Relaxed structures: Cu4NiSi2S7

In Cu4NiSi2S7, one Cu atom in 8 (site 2 of 2) was replaced by Zn, Ag or Cd. All runs used one cell of 28 atoms, in which the atoms and the lattice relaxed.

Cu4NiSi2S7 (P1), spin-polarized, relaxed in PBEsol:
28
Lattice="-5.6915 -2.6001 -0.0003 -4.4714 2.5987 -7.9692 1.2192 -5.1997 -7.9697" pbc="T T T"
S -8.471 -3.969 -14.264
Cu -2.195 -2.603 -12.497
S -3.862 -4.067 -11.954
Cu -5.529 -2.603 -11.411
S -7.277 -3.901 -10.781
Si -3.28 -5.34 -10.213
Si -3.28 -0.141 -10.213
S -4.945 -6.568 -9.645
S -4.945 -1.369 -9.644
Cu -0.999 -2.672 -9.081
Cu -6.691 -0.073 -9.081
S -2.789 -3.978 -8.629
S -8.48 -1.379 -8.629
Ni -4.471 -2.709 -7.969
Ni -4.471 2.49 -7.969
S -6.155 -3.977 -7.312
S -6.154 1.222 -7.311
Cu -2.253 -5.271 -6.859
Cu -2.253 -0.072 -6.858
S -3.999 -1.368 -6.294
Si 0.027 -2.74 -5.727
Si -5.664 -0.141 -5.727
S -1.667 -3.9 -5.159
S -7.358 -1.3 -5.159
Cu -3.415 -2.603 -4.528
S -5.082 -4.066 -3.985
Cu -6.749 -2.603 -3.441
S -2.805 -1.3 -2.811

Zn substituting for Cu (site 2 of 2) in Cu4NiSi2S7 (P1), 1 in 8, spin-polarized, relaxed in PBEsol:
28
Lattice="-5.6945 -2.6115 0.0177 -4.449 2.6111 -8.0016 1.2405 -5.2127 -8.0135" pbc="T T T"
S -8.444 -3.975 -14.319
Cu -2.193 -2.59 -12.554
S -3.833 -4.072 -11.996
Cu -5.498 -2.598 -11.458
S -7.24 -3.908 -10.819
Si -3.244 -5.362 -10.25
Si -3.248 -0.154 -10.284
S -4.909 -6.578 -9.69
S -4.903 -1.364 -9.691
Cu -0.982 -2.692 -9.15
Cu -6.642 -0.064 -9.104
S -2.764 -3.992 -8.678
S -8.469 -1.356 -8.695
Ni -4.438 -2.708 -8.022
Ni -4.478 2.509 -8.003
S -6.096 -4.033 -7.34
S -6.145 1.233 -7.322
Cu -2.253 -5.279 -6.892
Zn -2.226 -0.072 -6.892
S -4.033 -1.396 -6.293
Si 0.04 -2.772 -5.733
Si -5.653 -0.096 -5.733
S -1.663 -3.916 -5.182
S -7.338 -1.275 -5.122
Cu -3.396 -2.618 -4.52
S -5.07 -4.084 -3.993
Cu -6.731 -2.63 -3.425
S -2.79 -1.307 -2.808

Zn substituting for Cu (site 2 of 2) in Cu4NiSi2S7 (P1), 1 in 8, spin-polarized, relaxed in r2SCAN:
28
Lattice="-5.7416 -2.6531 0.0432 -4.4597 2.6732 -8.0909 1.2537 -5.2243 -8.0721" pbc="T T T"
S -8.493 -3.956 -14.416
Cu -2.177 -2.544 -12.653
S -3.823 -4.088 -12.094
Cu -5.511 -2.59 -11.566
S -7.281 -3.881 -10.871
Si -3.237 -0.09 -10.394
Si -3.233 -5.348 -10.33
S -4.911 -6.55 -9.813
S -4.89 -1.284 -9.825
Cu -0.979 -2.674 -9.227
Cu -6.678 -0.028 -9.189
S -2.775 -4.004 -8.752
S -8.513 -1.354 -8.756
Ni -4.539 -2.701 -8.125
S -6.16 -4.09 -7.322
S -6.191 1.211 -7.331
Cu -2.271 -5.305 -6.933
Zn -2.239 -0.039 -6.948
S -4.049 -1.38 -6.328
Si 0.047 -2.795 -5.759
Si -5.672 -0.105 -5.754
S -1.645 -3.928 -5.213
S -7.36 -1.274 -5.16
Cu -3.402 -2.633 -4.538
S -5.085 -4.146 -4.005
Cu -6.777 -2.674 -3.448
S -2.812 -1.295 -2.809
Ni -0.137 -0.09 -0.061

Ag substituting for Cu (site 2 of 2) in Cu4NiSi2S7 (P1), 1 in 8, spin-polarized, relaxed in PBEsol:
28
Lattice="-5.7362 -2.6135 -0.0156 -4.5306 2.6176 -8.0178 1.2124 -5.2376 -8.0054" pbc="T T T"
S -8.547 -4.021 -14.343
Cu -2.273 -2.574 -12.503
S -3.916 -4.071 -12.002
Cu -5.603 -2.597 -11.475
S -7.367 -3.878 -10.821
Si -3.319 -5.379 -10.284
Si -3.353 -0.117 -10.287
S -4.996 -6.607 -9.72
S -4.999 -1.367 -9.699
Cu -1.04 -2.723 -9.172
Cu -6.744 -0.05 -9.161
S -8.628 -1.268 -8.819
S -2.816 -4.032 -8.684
Ni -4.491 -2.741 -8.045
Ni -4.574 2.537 -8.022
S -6.103 -4.106 -7.42
S -6.223 1.213 -7.352
Cu -2.271 -5.322 -6.897
Ag -2.3 -0.079 -6.904
S -4.197 -1.475 -6.279
Si 0.045 -2.8 -5.77
Si -5.751 -0.121 -5.724
S -1.68 -3.93 -5.202
S -7.435 -1.209 -5.06
Cu -3.436 -2.647 -4.534
S -5.137 -4.115 -4.05
Cu -6.784 -2.64 -3.465
S -2.827 -1.298 -2.85

Ag substituting for Cu (site 2 of 2) in Cu4NiSi2S7 (P1), 1 in 8, spin-polarized, relaxed in r2SCAN (doubtful):
28
Lattice="-5.8042 -2.637 -0.0202 -4.595 2.6512 -8.1129 1.2231 -5.2901 -8.0919" pbc="T T T"
S -8.686 -4.063 -14.517
Cu -2.308 -2.578 -12.638
S -3.973 -4.113 -12.135
Cu -5.703 -2.596 -11.62
S -7.502 -3.871 -10.938
Si -3.326 -5.425 -10.45
Si -3.425 -0.122 -10.397
S -5.031 -6.59 -9.915
S -5.064 -1.385 -9.807
Cu -6.854 -5.344 -9.301
Cu -6.85 -0.067 -9.276
S -8.785 -1.279 -8.949
S -2.783 -4.123 -8.843
Ni -4.392 -2.75 -8.048
S -6.147 -4.139 -7.487
S -6.356 1.154 -7.382
Cu -2.313 -5.376 -6.962
Ag -2.315 -0.07 -7.003
S -4.267 -1.416 -6.257
Si 0.055 -2.834 -5.847
Si -5.861 -0.118 -5.735
S -1.673 -3.943 -5.29
S -7.53 -1.208 -5.107
Cu -3.478 -2.698 -4.569
S -5.2 -4.211 -4.101
Cu -6.852 -2.686 -3.52
S -2.865 -1.309 -2.879
Ni -0.2 -0.08 -0.087

Cd substituting for Cu (site 2 of 2) in Cu4NiSi2S7 (P1), 1 in 8, spin-polarized, relaxed in PBEsol:
28
Lattice="-5.7327 -2.624 0.0069 -4.4994 2.6348 -8.0525 1.2351 -5.2412 -8.0475" pbc="T T T"
S -8.505 -4.017 -14.397
Cu -2.259 -2.55 -12.564
S -3.877 -4.066 -12.043
Cu -5.559 -2.585 -11.52
S -7.317 -3.879 -10.853
Si -3.313 -0.121 -10.36
Si -3.272 -5.383 -10.315
S -4.945 -6.6 -9.761
S -4.95 -1.351 -9.744
Cu -1.015 -2.733 -9.237
Cu -6.689 -0.028 -9.188
S -8.595 -1.252 -8.866
S -2.784 -4.031 -8.725
Ni -4.468 -2.736 -8.099
Ni -4.575 2.556 -8.066
S -6.048 -4.15 -7.432
S -6.2 1.227 -7.361
Cu -2.265 -5.322 -6.926
Cd -2.268 -0.075 -6.936
S -4.21 -1.489 -6.287
Si 0.059 -2.829 -5.772
Si -5.726 -0.076 -5.731
S -1.674 -3.941 -5.218
S -7.404 -1.19 -5.035
Cu -3.419 -2.654 -4.53
S -5.116 -4.126 -4.05
Cu -6.755 -2.658 -3.445
S -2.808 -1.299 -2.849

Cd substituting for Cu (site 2 of 2) in Cu4NiSi2S7 (P1), 1 in 8, spin-polarized, relaxed in r2SCAN:
28
Lattice="-5.7872 -2.6651 0.0243 -4.5275 2.6972 -8.1405 1.2409 -5.2567 -8.0988" pbc="T T T"
S -8.585 -4.002 -14.493
Cu -2.26 -2.513 -12.661
S -3.887 -4.085 -12.135
Cu -5.599 -2.576 -11.618
S -7.387 -3.855 -10.911
Si -3.324 -0.06 -10.47
Si -3.279 -5.375 -10.39
S -4.966 -6.576 -9.875
S -4.957 -1.274 -9.866
Cu -1.028 -2.717 -9.313
Cu -6.744 0.019 -9.277
S -8.659 -1.248 -8.939
S -2.809 -4.046 -8.799
Ni -4.579 -2.739 -8.195
S -6.127 -4.209 -7.419
S -6.263 1.208 -7.371
Cu -2.293 -5.35 -6.965
Cd -2.295 -0.043 -6.996
S -4.242 -1.472 -6.322
Si 0.056 -2.851 -5.796
Si -5.761 -0.085 -5.753
S -1.662 -3.956 -5.245
S -7.442 -1.189 -5.077
Cu -3.435 -2.671 -4.553
S -5.146 -4.189 -4.068
Cu -6.812 -2.698 -3.469
S -2.839 -1.285 -2.857
Ni -0.173 -0.07 -0.068
